Computed properties of Sb3AsTe3 (Pm)

Sb3AsTe3 was modelled from Sb4Te3 (R-3m) by replacing 25% of the Sb by As in an ordered pattern.

How was it computed?
We optimised the atoms and lattice with plane-wave rev-vdW-DF2 in VASP, keeping the symmetry.

Computing times, on virtual CPUs of a shared Intel Xeon server
Method | k-points | One run
rev-vdW-DF2 (VASP) | 7×4×2 | not given
r2SCAN+D3(BJ) (GPAW) | 7×4×2 | 7.3 min on 8 CPUs
MS0 (VASP) | 7×4×2 | not given
One run is the wall time to compute the 14-atom cell from scratch, at fixed geometry with those k-points, plus any analysis of its bands, orbitals and charges, which differs between methods.

The density of states is a broadened average over interpolated bands, and can be 20% or more from the value at the Fermi level itself.

What does the calculation predict?
Property | rev-vdW-DF2
Formation energy (eV/atom) | −0.057
Volume per atom (Å³) | 30.65
Density of states within 0.4 eV of E_F (states/eV per atom) | 0.19

It has no band gap in rev-vdW-DF2, and the states at the Fermi level are mainly Sb p and Te p.

What is known of its stability?
Its rev-vdW-DF2 energy of mixing from Sb4Te3 and As4Te3 in the R-3m structure is +4 meV/atom.

Where are the atoms?
The crystal is monoclinic (Pm). Its primitive cell in extended XYZ format, in Å:
14
Lattice="4.271 0 0 0 -7.3553 0.0211 0 2.4888 -13.6645" pbc="T T T"
Sb 0 -4.908 -7.631
Sb 0 -0.06 -6.059
Sb 2.135 -3.609 -6.07
Sb 2.135 -1.224 -1.864
Sb 0 0.044 -11.86
Sb 2.135 -3.624 -11.565
As 2.135 -1.222 -7.447
As 0 -4.867 -2.091
Te 0 -7.264 0.009
Te 2.135 -3.777 -0.123
Te 2.135 1.188 -10.024
Te 0 -2.334 -9.899
Te 2.135 -6.055 -3.592
Te 0 -2.519 -3.614